ZnSiBi2 (P4/mmm)

This crystal was modelled from ZnSnBi2 (P4/mmm; itself made from TlBi by substitution) by replacing Sn by Si.

How was it computed?
Structure relaxed by PBEsol in the program VASP. Also run on that structure: all-electron PBE+SOC (FLEUR). Relaxed separately: the machine-learned potential PET-MAD-S 1.6.

Computing times, on virtual CPUs of a shared server
Method | k-points | One run
PBEsol (VASP) | 10×10×6 | not given
PBE+SOC (FLEUR) | 10×10×6 | 9.8 min on 2 CPUs
r2SCAN (VASP) | 10×10×6 | not given
PET-MAD-S 1.6 | n/a | under 1 s on 1 CPU
One run is the wall time to compute the 4-atom cell from scratch, at fixed geometry with those k-points, plus any analysis of its bands, orbitals and charges, which differs between methods.

A machine-learned potential finds that this structure, once disturbed, distorts and gains at least 100 meV per atom. The density of states is a broadened average over interpolated bands, and can be 20% or more from the value at the Fermi level itself. The Fermi velocity is from interpolated bands, which at times puts it 10 to 20% too low.

Where are the atoms?
The crystal is tetragonal (P4/mmm). Its primitive cell in JSON:
{"lattice_angstrom": [[3.6591, 0.0, 0.0], [0.0, 3.6591, 0.0], [0.0, 0.0, 6.9156]], "species": ["Zn", "Si", "Bi", "Bi"], "fractional": [[0.0, 0.0, 0.5], [0.0, 0.0, 0.0], [0.5, 0.5, 0.2422], [0.5, 0.5, 0.7578]]}

What does the calculation predict?
Property | PBEsol | PBE+SOC | PET-MAD-S 1.6
Formation energy (eV/atom) | 0.354 | n/a | 0.535
Volume per atom (Å³) | 23.15 | n/a | 23.74
Density of states at E_F (states/eV per atom) | 0.49 | 0.52 | n/a
Mean Fermi velocity (10⁵ m/s) | 9.5 | 8.4 | n/a

It has no band gap in PBEsol.

What is known of its stability?
At 0 K, PET-MAD-S 1.6 finds it unstable, with imaginary vibration at the zone centre (down to 54i cm⁻¹). In PBEsol it is unstable against its elements.